Computed properties of Rb2Cs2Zn4As3P (Cm)

This crystal was modelled from RbKZn2P2 (P-3m1) by replacing K by Cs, then replacing 75% of the P by As in an ordered pattern.

How was it computed?
HSE06: hybrid DFT (our DFT code), gave the structure
r2SCAN: meta-GGA DFT (our DFT code), relaxed for itself

Computing times, on virtual CPUs of a shared AMD EPYC server
Method | k-points | One run
HSE06 (our DFT code) | 4×4×4 | 94 s on 4 CPUs
r2SCAN (our DFT code) | 6×6×6 | 2.4 min on 2 CPUs
One run is the wall time to compute the 12-atom cell from scratch, at fixed geometry with those k-points, plus any analysis of its bands, orbitals and charges, which differs between methods. Semilocal runs correct the energies, forces and stresses of HSE06 (our DFT code) for a coarse k-mesh, and a single run's time leaves them out.

The formation energy's elemental references include orthorhombic P. The HSE06 k-mesh is coarse, which can put its gap about 0.05 eV off.

Where are the atoms?
data_Rb2Cs2Zn4As3P
_symmetry_space_group_name_H-M 'Cm'
_symmetry_Int_Tables_number 8
_cell_length_a 23.931
_cell_length_b 4.235
_cell_length_c 7.337
_cell_angle_alpha 90
_cell_angle_beta 107.85
_cell_angle_gamma 90
loop_
_atom_site_label
_atom_site_fract_x
_atom_site_fract_y
_atom_site_fract_z
P1 0.1206 0 0.4532
As1 0.6209 0 0.9546
As2 0.8795 0 0.5462
As3 0.3789 0 0.0456
Cs1 0.7496 0 0.7485
Cs2 0.249 0 0.2504
Zn1 0.3797 0 0.7131
Zn2 0.8793 0 0.2127
Zn3 0.6204 0 0.2954
Zn4 0.1205 0 0.7786
Rb1 0.0011 0 0.0019
Rb2 0.5003 0 0.4997

What does the calculation predict?
Method | Band gap (eV) | Formation energy (eV/atom) | Volume per atom (Å³)
HSE06 | 1.05 | −0.506 | 29.49
r2SCAN | 0.80 | −0.563 | 28.96

In HSE06 the gap is direct in this ordered cell. Local-orbital PBEsol in the program CP2K disagrees on the band gap, giving 0.22 eV. PBEsol in our DFT code disagrees on the band gap, giving 0.40 eV. The hybrid DD-PBE0+SOC in our DFT code has no result, as it needs a permittivity, and no sound one was reached.

What is known of its stability?
At 0 K, HSE06 finds no imaginary vibration at the zone centre.